Crystal record: CoAu2Cu3 (P2/m)

CoAu2Cu3 was built from CoAg2Cu3 (P2/m; itself made from Cu by substitution) by replacing Ag by Au.

Structure relaxed by PBE in the program GPAW. Also run on that structure: LDA (VASP). Relaxed separately: the machine-learned potential SevenNet-0.

Computing times, on virtual CPUs of a shared server
Method | k-points | One run
PBE (GPAW) | 8×13×5 | 4.2 min on 8 CPUs
LDA (VASP) | 8×13×5 | not given
SevenNet-0 | n/a | under 1 s on 1 CPU
One run is the wall time to compute the 6-atom cell from scratch, at fixed geometry with those k-points, plus any analysis of its bands, orbitals and charges, which differs between methods.

The density of states is a broadened average over interpolated bands, and can be 20% or more from the value at the Fermi level itself. The spins were started parallel, and another order may lie lower.

Property | PBE | SevenNet-0 | LDA
Formation energy (eV/atom) | 0.097 | 0.098 | n/a
Spin moment per atom (μB) | 0.27 | n/a | 0.25
Volume per atom (Å³) | 14.05 | 13.97 | n/a
Bulk modulus (GPa) | n/a | 145 | n/a
Density of states at E_F (states/eV per atom) | 0.61 | n/a | 0.70

It has no band gap in PBE, and the states at the Fermi level are mainly Co d.

At 0 K, SevenNet-0 finds no imaginary vibration in a supercell of 48 atoms. In PBE it is unstable against its elements.

data_CoAu2Cu3
_symmetry_space_group_name_H-M 'P2/m'
_symmetry_Int_Tables_number 10
_cell_length_a 4.612
_cell_length_b 2.743
_cell_length_c 6.739
_cell_angle_alpha 90
_cell_angle_beta 98.55
_cell_angle_gamma 90
loop_
_atom_site_label
_atom_site_fract_x
_atom_site_fract_y
_atom_site_fract_z
Co1 0 0 0
Cu1 0.2741 0 0.6927
Cu2 0.5 0.5 0
Au1 0.231 0.5 0.3337